Relaxed structures: Cs3RbBr2I2

One point defect at a time was put into Cs3RbBr2I2: Br vacancy; I vacancy. The perfect cell has 32 atoms. Its lattice was held, and the atoms relaxed.

A neutral Br vacancy in Cs3RbBr2I2 (R-3m), 32-atom cell, spin-polarized, relaxed in PBEsol:
{"group": "R3m", "cell": {"a": 10.321, "c": 51.066}, "sites": [["Br", "3a", 0, 0, 0.6302], ["Br", "9b", 0.1667, 0.3334, 0.7024], ["Br", "9b", 0.1667, 0.3335, 0.9645], ["Cs", "3a", 0, 0, 0.258], ["Cs", "3a", 0, 0, 0.5002], ["Cs", "3a", 0, 0, 0.7423], ["Cs", "9b", 0.0007, 0.5003, 0.5001], ["Cs", "9b", 0.0041, 0.502, 0.7427], ["Cs", "9b", 0.1673, 0.3345, 0.5909], ["I", "3a", 0, 0, 0.1217], ["I", "3a", 0, 0, 0.8788], ["I", "9b", 0.0006, 0.5003, 0.1212], ["I", "9b", 0.0009, 0.5004, 0.8789], ["Rb", "3a", 0, 0, 0], ["Rb", "9b", 0.1696, 0.3392, 0.3327]]}

A neutral I vacancy in Cs3RbBr2I2 (R-3m), 32-atom cell, spin-polarized, relaxed in PBEsol:
{"group": "R3m", "cell": {"a": 10.321, "c": 51.066}, "sites": [["Br", "3a", 0, 0, 0.3691], ["Br", "3a", 0, 0, 0.6305], ["Br", "9b", 0.0004, 0.5002, 0.6309], ["Br", "9b", 0.1667, 0.3335, 0.7023], ["Cs", "3a", 0, 0, 0.2579], ["Cs", "3a", 0, 0, 0.4998], ["Cs", "3a", 0, 0, 0.742], ["Cs", "9b", 0.0007, 0.5004, 0.7423], ["Cs", "9b", 0.0024, 0.5012, 0.5003], ["Cs", "9b", 0.1676, 0.3352, 0.591], ["I", "3a", 0, 0, 0.1219], ["I", "9b", 0.1667, 0.3333, 0.2122], ["I", "9b", 0.1671, 0.3341, 0.4545], ["Rb", "3a", 0, 0, 0], ["Rb", "9b", 0.1667, 0.3335, 0.3333]]}
